Relaxed structures: TaNiGe

One point defect at a time was put into TaNiGe: Ta-on-Ni antisite; Ni-on-Ge antisite (next to 6 Ni and 3 Ta); Ni-on-Ta antisite. The perfect cell has 27 atoms. Its lattice was held, and the atoms relaxed.

A neutral Ta-on-Ni antisite in TaNiGe (P-62m), 27-atom cell, relaxed in r2SCAN:
27
Lattice="6.2613 0 3.7269 -3.1306 5.4224 3.7269 -3.1306 -5.4224 3.7269" pbc="T T T"
Ge 0.118 0 0.103
Ni 0.716 -1.389 1.916
Ni 0.716 1.389 1.916
Ta 2.507 0 3.641
Ta -1.365 -2.275 3.702
Ge -0.125 0 3.712
Ta -1.365 2.275 3.702
Ge 3.143 -1.78 5.521
Ni 0.788 -1.326 5.535
Ni 4.681 0 5.512
Ni 0.788 1.326 5.535
Ge 3.143 1.78 5.521
Ge -0.106 -3.505 5.621
Ge -3.123 -1.777 5.623
Ni -1.542 0 5.637
Ge -3.123 1.777 5.623
Ge -0.106 3.505 5.621
Ta 1.84 -3.129 7.397
Ge 0.193 0 7.393
Ta 2.767 0 7.429
Ta 1.84 3.129 7.397
Ta -1.326 -2.207 7.53
Ta -1.326 2.207 7.53
Ta -3.627 0 7.561
Ni 0.819 -1.365 9.323
Ta -1.484 0 9.344
Ni 0.819 1.365 9.323

A neutral Ta-on-Ni antisite in TaNiGe (P-62m), 27-atom cell, relaxed in PBEsol:
27
Lattice="6.2316 0 3.7206 -3.1158 5.3967 3.7206 -3.1158 -5.3967 3.7206" pbc="T T T"
Ge 0.121 0 0.105
Ni 0.712 -1.381 1.916
Ni 0.712 1.381 1.916
Ta 2.499 0 3.638
Ta -1.36 -2.273 3.694
Ge -0.124 0 3.705
Ta -1.36 2.273 3.694
Ge 3.128 -1.774 5.51
Ni 0.784 -1.316 5.524
Ni 4.661 0 5.503
Ni 0.784 1.316 5.524
Ge 3.128 1.774 5.51
Ge -0.108 -3.487 5.617
Ge -3.107 -1.767 5.61
Ni -1.532 0 5.622
Ge -3.107 1.767 5.61
Ge -0.108 3.487 5.617
Ta 1.832 -3.114 7.386
Ge 0.189 0 7.378
Ta 2.755 0 7.413
Ta 1.832 3.114 7.386
Ta -1.328 -2.193 7.519
Ta -3.599 0 7.549
Ta -1.328 2.193 7.519
Ni 0.813 -1.352 9.305
Ta -1.471 0 9.331
Ni 0.813 1.352 9.305

A neutral Ni-on-Ge antisite (next to 6 Ni and 3 Ta) in TaNiGe (P-62m), 27-atom cell, relaxed in r2SCAN:
{"group": "R3m", "cell": {"a": 10.845, "c": 11.181}, "sites": [["Ge", "3a", 0, 0, 0.3376], ["Ge", "3a", 0, 0, 0.6648], ["Ge", "18c", 0.0012, 0.3314, 0.8334], ["Ni", "3a", 0, 0, 0.9979], ["Ni", "9b", 0.0818, 0.1637, 0.1662], ["Ni", "9b", 0.0835, 0.1669, 0.8307], ["Ni", "9b", 0.0855, 0.1709, 0.5023], ["Ta", "9b", 0.1921, 0.3843, 0.0033], ["Ta", "9b", 0.1927, 0.3855, 0.329], ["Ta", "9b", 0.2054, 0.4108, 0.6682]]}

A neutral Ni-on-Ge antisite (next to 6 Ni and 3 Ta) in TaNiGe (P-62m), 27-atom cell, relaxed in PBEsol:
{"group": "R3m", "cell": {"a": 10.793, "c": 11.162}, "sites": [["Ge", "3a", 0, 0, 0.3376], ["Ge", "3a", 0, 0, 0.665], ["Ge", "18c", 0.0013, 0.3316, 0.8334], ["Ni", "3a", 0, 0, 0.9977], ["Ni", "9b", 0.0816, 0.1631, 0.1657], ["Ni", "9b", 0.0832, 0.1664, 0.8309], ["Ni", "9b", 0.0852, 0.1704, 0.5026], ["Ta", "9b", 0.1922, 0.3843, 0.0033], ["Ta", "9b", 0.1924, 0.3847, 0.3293], ["Ta", "9b", 0.205, 0.4099, 0.6679]]}

A neutral Ni-on-Ta antisite in TaNiGe (P-62m), 27-atom cell, relaxed in r2SCAN:
27
Lattice="6.2613 0 3.7269 -3.1306 5.4224 3.7269 -3.1306 -5.4224 3.7269" pbc="T T T"
Ni -1.515 0 1.828
Ni 0.743 -1.38 1.899
Ni 0.743 1.38 1.899
Ta -1.355 -2.309 3.79
Ge -0.02 0 3.75
Ta 2.605 0 3.816
Ta -1.355 2.309 3.79
Ge 0.006 -3.73 5.533
Ni -1.583 0 5.529
Ge 0.006 3.73 5.533
Ge 3.135 -1.833 5.589
Ni 0.772 -1.393 5.616
Ni 0.772 1.393 5.616
Ge 3.135 1.833 5.589
Ge -3.199 -1.725 5.656
Ge -3.199 1.725 5.656
Ta -1.308 -2.305 7.393
Ni -3.604 0 7.446
Ge -0.053 0 7.425
Ta 2.609 0 7.363
Ta -1.308 2.305 7.393
Ta 1.85 -3.22 7.456
Ge -6.009 0 7.455
Ta 1.85 3.22 7.456
Ni 0.75 -1.368 9.24
Ni 0.75 1.368 9.24
Ni -1.479 0 9.438

A neutral Ni-on-Ta antisite in TaNiGe (P-62m), 27-atom cell, relaxed in PBEsol:
27
Lattice="6.2316 0 3.7206 -3.1158 5.3967 3.7206 -3.1158 -5.3967 3.7206" pbc="T T T"
Ni -1.505 0 1.818
Ni 0.731 -1.368 1.898
Ni 0.731 1.368 1.898
Ge -0.031 0 3.746
Ta -1.353 -2.307 3.786
Ta 2.59 0 3.811
Ta -1.353 2.307 3.786
Ge 0.003 -3.716 5.529
Ni -1.573 0 5.528
Ge 0.003 3.716 5.529
Ge 3.118 -1.827 5.58
Ge -3.188 -1.715 5.644
Ni 0.763 -1.389 5.603
Ni 0.763 1.389 5.603
Ge -3.188 1.715 5.644
Ge 3.118 1.827 5.58
Ta 2.603 0 7.348
Ta 1.842 -3.212 7.445
Ta -1.309 -2.296 7.379
Ge -5.955 0 7.44
Ni -3.537 0 7.443
Ge -0.05 0 7.407
Ta -1.309 2.296 7.379
Ta 1.842 3.212 7.445
Ni 0.74 -1.354 9.22
Ni 0.74 1.354 9.22
Ni -1.466 0 9.416
